Computed properties of CsNaHgF6 (P312)

The starting structure is a calculated one from the Alexandria database (agm005072158).

How was it computed?
The geometry is from r2SCAN (our DFT code, 500 eV cutoff) under symmetry constraints. Values from the hybrid HSE06 (our DFT code), the machine-learned potential SevenNet-0 and SOGGA (VASP) follow a separate relaxation.

Computing times, on virtual CPUs of a shared AMD EPYC server
Method | k-points | One run
r2SCAN (our DFT code) | 6×6×5 | 47 s on 1 CPU
SOGGA (VASP) | 6×6×5 | not given
r2SCAN+SOC (our DFT code) | 6×6×5 | 73 s on 1 CPU
HSE06 (our DFT code) | 6×6×5 | 55 s on 4 CPUs
HISS+SOC (our DFT code) | 6×6×5 | 2.2 min on 16 CPUs
SevenNet-0 | n/a | under 1 s on 1 CPU
One run is the wall time to compute the 9-atom cell from scratch, at fixed geometry with those k-points, plus any analysis of its bands, orbitals and charges, which differs between methods.

HSE06 tends to make a metal's bands too wide and its moments too large, so a GGA is often nearer to measurement. SOGGA is a GGA for solids, which keeps the gradient expansion to second order. The density of states is a broadened average over interpolated bands, and can be 20% or more from the value at the Fermi level itself.

Where are the atoms?
data_CsNaHgF6
_symmetry_space_group_name_H-M 'P312'
_symmetry_Int_Tables_number 149
_cell_length_a 5.853
_cell_length_b 5.853
_cell_length_c 6.369
_cell_angle_alpha 90
_cell_angle_beta 90
_cell_angle_gamma 120
loop_
_atom_site_label
_atom_site_fract_x
_atom_site_fract_y
_atom_site_fract_z
F1 0.6419 0.028 0.3158
Na1 0.3333 0.6667 0.5
Cs1 0 0 0
Hg1 0.6667 0.3333 0.5

What is known of its stability?
At 0 K, r2SCAN finds it unstable, with imaginary vibration at the zone centre (down to 119i cm⁻¹), though PBEsol in the program VASP finds no imaginary vibration at the zone centre.

What does the calculation predict?
Property | r2SCAN | HSE06 | SevenNet-0 | SOGGA
Formation energy (eV/atom) | −1.887 | −1.662 | −1.750 | −1.728
Volume per atom (Å³) | 21.00 | 21.49 | 22.29 | 20.78
Density of states at E_F (states/eV per atom) | 1.21 | 1.18 | n/a | 1.20
Highest phonon at Γ (cm⁻¹) | 451 | n/a | 335 | n/a

It has no band gap in r2SCAN, and the states at the Fermi level are mainly F p and Hg d. It has none in HSE06 either.